Relaxed structures: CoF2

Biaxial strain was applied to CoF2 in the (001) plane. Positive strain is tensile. The atoms and the rest of the lattice relaxed, so that the only stress is the imposed one.

CoF2 (P42/mnm), spin-polarized, relaxed in PBEsol+U (SIESTA):
{"group": "P4_2/mnm", "cell": {"a": 4.679, "c": 3.187}, "sites": [["Co", "2a", 0, 0, 0], ["F", "4g", 0.1954, 0.1954, 0.5]]}

CoF2 (P42/mnm), -1.2% biaxial strain in the (001) plane, spin-polarized, relaxed in r2SCAN (VASP):
{"group": "P4_2/mnm", "cell": {"a": 4.602, "c": 3.221}, "sites": [["Co", "2a", 0, 0, 0], ["F", "4g", 0.1955, 0.1955, 0.5]]}

CoF2 (P42/mnm), -1.2% biaxial strain in the (001) plane, spin-polarized, relaxed in PBE (GPAW):
{"group": "P4_2/mnm", "cell": {"a": 4.681, "c": 3.253}, "sites": [["Co", "2a", 0, 0, 0], ["F", "4g", 0.1961, 0.1961, 0.5]]}

CoF2 (P42/mnm), -1.2% biaxial strain in the (001) plane, spin-polarized, relaxed in PBEsol+U (SIESTA):
{"group": "P4_2/mnm", "cell": {"a": 4.624, "c": 3.219}, "sites": [["Co", "2a", 0, 0, 0], ["F", "4g", 0.1947, 0.1947, 0.5]]}

CoF2 (P42/mnm), -2.4% biaxial strain in the (001) plane, spin-polarized, relaxed in r2SCAN (VASP):
{"group": "P4_2/mnm", "cell": {"a": 4.546, "c": 3.257}, "sites": [["Co", "2a", 0, 0, 0], ["F", "4g", 0.1945, 0.1945, 0.5]]}

CoF2 (P42/mnm), -2.4% biaxial strain in the (001) plane, spin-polarized, relaxed in PBE (GPAW):
{"group": "P4_2/mnm", "cell": {"a": 4.624, "c": 3.29}, "sites": [["Co", "2a", 0, 0, 0], ["F", "4g", 0.1953, 0.1953, 0.5]]}

CoF2 (P42/mnm), -2.4% biaxial strain in the (001) plane, spin-polarized, relaxed in PBEsol+U (SIESTA):
{"group": "P4_2/mnm", "cell": {"a": 4.568, "c": 3.256}, "sites": [["Co", "2a", 0, 0, 0], ["F", "4g", 0.1937, 0.1937, 0.5]]}

CoF2 (P42/mnm), -3.6% biaxial strain in the (001) plane, spin-polarized, relaxed in r2SCAN (VASP):
{"group": "P4_2/mnm", "cell": {"a": 4.49, "c": 3.293}, "sites": [["Co", "2a", 0, 0, 0], ["F", "4g", 0.1936, 0.1936, 0.5]]}

CoF2 (P42/mnm), -3.6% biaxial strain in the (001) plane, spin-polarized, relaxed in PBE (GPAW):
{"group": "P4_2/mnm", "cell": {"a": 4.567, "c": 3.327}, "sites": [["Co", "2a", 0, 0, 0], ["F", "4g", 0.1944, 0.1944, 0.5]]}

CoF2 (P42/mnm), -3.6% biaxial strain in the (001) plane, spin-polarized, relaxed in PBEsol+U (SIESTA):
{"group": "P4_2/mnm", "cell": {"a": 4.511, "c": 3.293}, "sites": [["Co", "2a", 0, 0, 0], ["F", "4g", 0.1927, 0.1927, 0.5]]}

CoF2 (P42/mnm), -3.6% biaxial strain in the (001) plane, other dimensions held, spin-polarized, relaxed in r2SCAN (VASP):
{"group": "P4_2/mnm", "cell": {"a": 4.49, "c": 3.186}, "sites": [["Co", "2a", 0, 0, 0], ["F", "4g", 0.1951, 0.1951, 0.5]]}

CoF2 (P42/mnm), -3.6% biaxial strain in the (001) plane, other dimensions held, spin-polarized, relaxed in PBE (GPAW):
{"group": "P4_2/mnm", "cell": {"a": 4.567, "c": 3.217}, "sites": [["Co", "2a", 0, 0, 0], ["F", "4g", 0.1958, 0.1958, 0.5]]}

CoF2 (P42/mnm), -3.6% biaxial strain in the (001) plane, other dimensions held, spin-polarized, relaxed in PBEsol+U (SIESTA):
{"group": "P4_2/mnm", "cell": {"a": 4.511, "c": 3.187}, "sites": [["Co", "2a", 0, 0, 0], ["F", "4g", 0.1945, 0.1945, 0.5]]}
